Relaxed structures: Fe2Pd3Au

Films of Fe2Pd3Au with (110) faces were cut to different thicknesses. Each has the bulk's composition, and bare surfaces. The in-plane lattice was held at the bulk's, and all atoms relaxed.

Fe2Pd3Au (P4/mmm), spin-polarized, relaxed in PBEsol:
{"group": "P4/mmm", "cell": {"a": 2.724, "c": 11.38}, "sites": [["Au", "1b", 0, 0, 0.5], ["Fe", "2g", 0, 0, 0.1595], ["Pd", "1c", 0.5, 0.5, 0], ["Pd", "2h", 0.5, 0.5, 0.3137]]}

The (110) surface of Fe2Pd3Au (P4/mmm), 3.9 Å film, spin-polarized, relaxed in r2SCAN:
12
Lattice="11.4943 0 0 0 3.8982 0 0 0 14.9287" pbc="T T F"
Au 5.747 1.949 6.447
Pd 0 0 6.531
Pd 3.628 0 6.488
Pd 7.867 0 6.488
Fe 1.911 1.949 6.611
Fe 9.583 1.949 6.611
Fe 1.911 0 8.317
Fe 9.583 0 8.317
Pd 0 1.949 8.398
Pd 3.628 1.949 8.441
Pd 7.867 1.949 8.441
Au 5.747 0 8.482

The (110) surface of Fe2Pd3Au (P4/mmm), 3.9 Å film, spin-polarized, relaxed in PBEsol:
12
Lattice="11.3801 0 0 0 3.8514 0 0 0 14.9287" pbc="T T F"
Au 5.69 1.926 6.447
Pd 0 0 6.531
Pd 3.633 0 6.497
Pd 7.747 0 6.497
Fe 1.878 1.926 6.666
Fe 9.502 1.926 6.666
Fe 1.878 0 8.263
Fe 9.502 0 8.263
Pd 0 1.926 8.397
Pd 3.633 1.926 8.432
Pd 7.747 1.926 8.432
Au 5.69 0 8.482

The (110) surface of Fe2Pd3Au (P4/mmm), 5.8 Å film, spin-polarized, relaxed in r2SCAN:
18
Lattice="11.4943 0 0 0 3.8982 0 0 0 16.8573" pbc="T T F"
Au 5.747 1.949 6.335
Pd 0 0 6.523
Pd 3.586 0 6.47
Pd 7.909 0 6.47
Fe 1.927 1.949 6.688
Fe 9.567 1.949 6.688
Fe 1.865 0 8.429
Au 5.747 0 8.429
Fe 9.629 0 8.429
Pd 0 1.949 8.429
Pd 3.74 1.949 8.429
Pd 7.755 1.949 8.429
Fe 1.927 1.949 10.169
Fe 9.567 1.949 10.169
Pd 0 0 10.334
Pd 3.586 0 10.388
Pd 7.909 0 10.388
Au 5.747 1.949 10.522

The (110) surface of Fe2Pd3Au (P4/mmm), 5.8 Å film, spin-polarized, relaxed in PBEsol:
18
Lattice="11.3801 0 0 0 3.8514 0 0 0 16.8573" pbc="T T F"
Au 5.69 1.926 6.367
Pd 0 0 6.549
Pd 3.568 0 6.479
Pd 7.812 0 6.479
Fe 1.894 1.926 6.699
Fe 9.486 1.926 6.699
Fe 1.849 0 8.429
Au 5.69 0 8.429
Fe 9.531 0 8.429
Pd 0 1.926 8.429
Pd 3.691 1.926 8.429
Pd 7.689 1.926 8.429
Fe 1.894 1.926 10.158
Fe 9.486 1.926 10.158
Pd 0 0 10.308
Pd 3.568 0 10.378
Pd 7.812 0 10.378
Au 5.69 1.926 10.49

The (110) surface of Fe2Pd3Au (P4/mmm), 7.7 Å film, spin-polarized, relaxed in r2SCAN:
24
Lattice="11.4943 0 0 0 3.8982 0 0 0 18.786" pbc="T T F"
Au 5.747 1.949 6.303
Pd 3.556 0 6.447
Pd 7.939 0 6.447
Pd 0 0 6.534
Fe 1.885 1.949 6.71
Fe 9.609 1.949 6.71
Au 5.747 0 8.322
Pd 0 1.949 8.439
Pd 3.713 1.949 8.414
Pd 7.782 1.949 8.414
Fe 1.872 0 8.453
Fe 9.622 0 8.453
Pd 0 0 10.347
Fe 1.872 1.949 10.333
Fe 9.622 1.949 10.333
Pd 3.713 0 10.372
Pd 7.782 0 10.372
Au 5.747 1.949 10.464
Fe 1.885 0 12.076
Fe 9.609 0 12.076
Pd 0 1.949 12.252
Pd 3.556 1.949 12.339
Pd 7.939 1.949 12.339
Au 5.747 0 12.483

The (110) surface of Fe2Pd3Au (P4/mmm), 7.7 Å film, spin-polarized, relaxed in PBEsol:
24
Lattice="11.3801 0 0 0 3.8514 0 0 0 18.786" pbc="T T F"
Au 5.69 1.926 6.338
Pd 3.541 0 6.475
Pd 7.839 0 6.475
Pd 0 0 6.581
Fe 1.86 1.926 6.736
Fe 9.52 1.926 6.736
Au 5.69 0 8.34
Pd 3.67 1.926 8.424
Pd 7.71 1.926 8.424
Fe 1.858 0 8.459
Fe 9.522 0 8.459
Pd 0 1.926 8.456
Pd 0 0 10.33
Fe 1.858 1.926 10.327
Fe 9.522 1.926 10.327
Pd 3.67 0 10.362
Pd 7.71 0 10.362
Au 5.69 1.926 10.446
Fe 1.86 0 12.05
Fe 9.52 0 12.05
Pd 0 1.926 12.205
Pd 3.541 1.926 12.311
Pd 7.839 1.926 12.311
Au 5.69 0 12.448
